Relaxed structures: AgTe2Se

Films of AgTe2Se with (100) faces were cut to different thicknesses. Each has the bulk's composition, and bare surfaces. The in-plane lattice was held at the bulk's, and all atoms relaxed.

The (100) surface of AgTe2Se (I4/mmm), 5.8 Å film, relaxed in PBE (GPAW):
8
Lattice="5.8227 0 0 0 6.1863 0 0 0 15.9184" pbc="T T F"
Te 5.805 6.168 6.178
Se 2.894 6.168 6.608
Te 5.805 3.075 6.706
Ag 2.894 3.075 6.89
Ag 5.805 6.168 9.029
Te 2.894 6.168 9.212
Se 5.805 3.075 9.311
Te 2.894 3.075 9.74

The (100) surface of AgTe2Se (I4/mmm), 8.8 Å film, relaxed in PBE (GPAW):
12
Lattice="5.8227 0 0 0 6.1863 0 0 0 18.8369" pbc="T T F"
Te 5.805 3.075 6.513
Ag 2.894 3.075 6.565
Se 2.894 6.168 6.596
Te 5.805 6.168 6.674
Te 2.894 3.075 9.418
Se 5.805 3.075 9.418
Te 2.894 6.168 9.418
Ag 5.805 6.168 9.418
Se 2.894 6.168 12.241
Te 5.805 6.168 12.163
Ag 2.894 3.075 12.271
Te 5.805 3.075 12.324

The (100) surface of AgTe2Se (I4/mmm), 11.7 Å film, relaxed in PBE (GPAW):
16
Lattice="5.8227 0 0 0 6.1863 0 0 0 21.7553" pbc="T T F"
Te 5.805 3.075 6.053
Ag 2.894 3.075 6.454
Se 2.894 6.168 6.465
Te 5.805 6.168 6.619
Te 2.894 6.168 9.355
Ag 5.805 6.168 9.405
Te 2.894 3.075 9.503
Se 5.805 3.075 9.633
Se 2.894 6.168 12.122
Te 5.805 6.168 12.252
Ag 2.894 3.075 12.35
Te 5.805 3.075 12.401
Te 2.894 3.075 15.137
Se 5.805 3.075 15.291
Ag 5.805 6.168 15.301
Te 2.894 6.168 15.702
